Relaxed structures: CuGaO2

A uniaxial stress strained CuGaO2 along [11-20]. Positive strain is tensile. Indices refer to the conventional cell of the ordered crystal (R3m). On the cubic axes of the simpler crystal in which Cu and Ga aren't told apart, [11-20] is of the type <110>. The atoms and the rest of the lattice relaxed, so that the only stress is the imposed one.

CuGaO2 (R3m), +0.75% uniaxial strain along [11-20], relaxed in PBEsol:
{"group": "Cm", "cell": {"a": 5.592, "b": 3.269, "c": 5.521, "beta": 109.99}, "sites": [["Cu", "2a", 0.494, 0.5, 0.9686], ["Ga", "2a", 0.0021, 0.5, 0.5114], ["O", "2a", 0.123, 0.5, 0.8671], ["O", "2a", 0.1309, 0, 0.4029]]}

CuGaO2 (R3m), +1.5% uniaxial strain along [11-20], relaxed in PBEsol:
{"group": "Cm", "cell": {"a": 5.564, "b": 3.294, "c": 5.511, "beta": 110.0}, "sites": [["Cu", "2a", 0.4972, 0.5, 0.9679], ["Ga", "2a", 0.001, 0.5, 0.5112], ["O", "2a", 0.1233, 0.5, 0.8677], ["O", "2a", 0.1285, 0, 0.4031]]}

CuGaO2 (R3m), +2.25% uniaxial strain along [11-20], relaxed in PBEsol:
{"group": "Cm", "cell": {"a": 5.537, "b": 3.318, "c": 5.496, "beta": 109.92}, "sites": [["Cu", "2a", 0.0003, 0, 0.0328], ["Ga", "2a", 0.4997, 0, 0.489], ["O", "2a", 0.3733, 0.5, 0.5967], ["O", "2a", 0.3768, 0, 0.1315]]}

CuGaO2 (R3m), +2.25% uniaxial strain along [11-20], other dimensions held, relaxed in PBEsol:
{"group": "Cm", "cell": {"a": 5.621, "b": 3.318, "c": 5.524, "beta": 109.83}, "sites": [["Cu", "2a", 0.0068, 0, 0.0364], ["Ga", "2a", 0.4976, 0, 0.4881], ["O", "2a", 0.3683, 0.5, 0.5942], ["O", "2a", 0.3774, 0, 0.1313]]}
